Relaxed structures: Cs2AgCuBr6

In Cs2AgCuBr6, a fraction x of the Br atoms was replaced by Cl. Every composition used one cell of 10 atoms with 6 of these sites, and the atoms and the lattice relaxed.

Cs2AgCuBr6 (I4/mmm), relaxed in SG4 (VASP):
{"group": "I4/mmm", "cell": {"a": 7.405, "c": 11.191}, "sites": [["Ag", "2a", 0, 0, 0], ["Br", "4e", 0, 0, 0.2239], ["Br", "8h", 0.2268, 0.2268, 0.5], ["Cs", "4d", 0, 0.5, 0.25], ["Cu", "2b", 0, 0, 0.5]]}

Cs2AgCuBr5Cl (I4mm), relaxed in PBEsol (VASP):
{"group": "I4mm", "cell": {"a": 7.36, "c": 10.944}, "sites": [["Ag", "2a", 0, 0, 0.0067], ["Br", "2a", 0, 0, 0.7778], ["Br", "8c", 0.2279, 0.2279, 0.4987], ["Cl", "2a", 0, 0, 0.2243], ["Cs", "4b", 0, 0.5, 0.2485], ["Cu", "2a", 0, 0, 0.4994]]}

Cs2AgCuBr3Cl3 (Fmm2), relaxed in PBEsol (VASP):
{"group": "Fmm2", "cell": {"a": 10.232, "b": 10.726, "c": 10.346}, "sites": [["Ag", "4a", 0, 0, 0.9961], ["Br", "4a", 0, 0, 0.2795], ["Br", "8d", 0.2351, 0, 0.5021], ["Cl", "4a", 0, 0, 0.7183], ["Cl", "8c", 0, 0.2212, 0.9982], ["Cs", "8b", 0.25, 0.25, 0.2499], ["Cu", "4a", 0, 0, 0.5057]]}

Cs2AgCuBr3Cl3 (Fmm2), relaxed in SG4 (VASP):
{"group": "Fmm2", "cell": {"a": 10.238, "b": 10.862, "c": 10.432}, "sites": [["Ag", "4a", 0, 0, 0.9972], ["Br", "4a", 0, 0, 0.2816], ["Br", "8d", 0.2351, 0, 0.5019], ["Cl", "4a", 0, 0, 0.7157], ["Cl", "8c", 0, 0.2181, 0.9985], ["Cs", "8b", 0.25, 0.25, 0.2497], ["Cu", "4a", 0, 0, 0.5054]]}

Cs2AgCuBrCl5 (Fmm2), relaxed in PBEsol (VASP):
{"group": "Fmm2", "cell": {"a": 10.29, "b": 10.531, "c": 9.915}, "sites": [["Ag", "4a", 0, 0, 0.9948], ["Br", "4a", 0, 0, 0.2589], ["Cl", "4a", 0, 0, 0.7397], ["Cl", "8c", 0, 0.2249, 0.999], ["Cl", "8d", 0.2131, 0, 0.5016], ["Cs", "8b", 0.25, 0.25, 0.2496], ["Cu", "4a", 0, 0, 0.5063]]}

Cs2AgCuCl6 (I4/mmm), relaxed in PBEsol (VASP):
{"group": "I4/mmm", "cell": {"a": 7.0, "c": 10.603}, "sites": [["Ag", "2a", 0, 0, 0], ["Cl", "4e", 0, 0, 0.2239], ["Cl", "8h", 0.2253, 0.2253, 0.5], ["Cs", "4d", 0, 0.5, 0.25], ["Cu", "2b", 0, 0, 0.5]]}
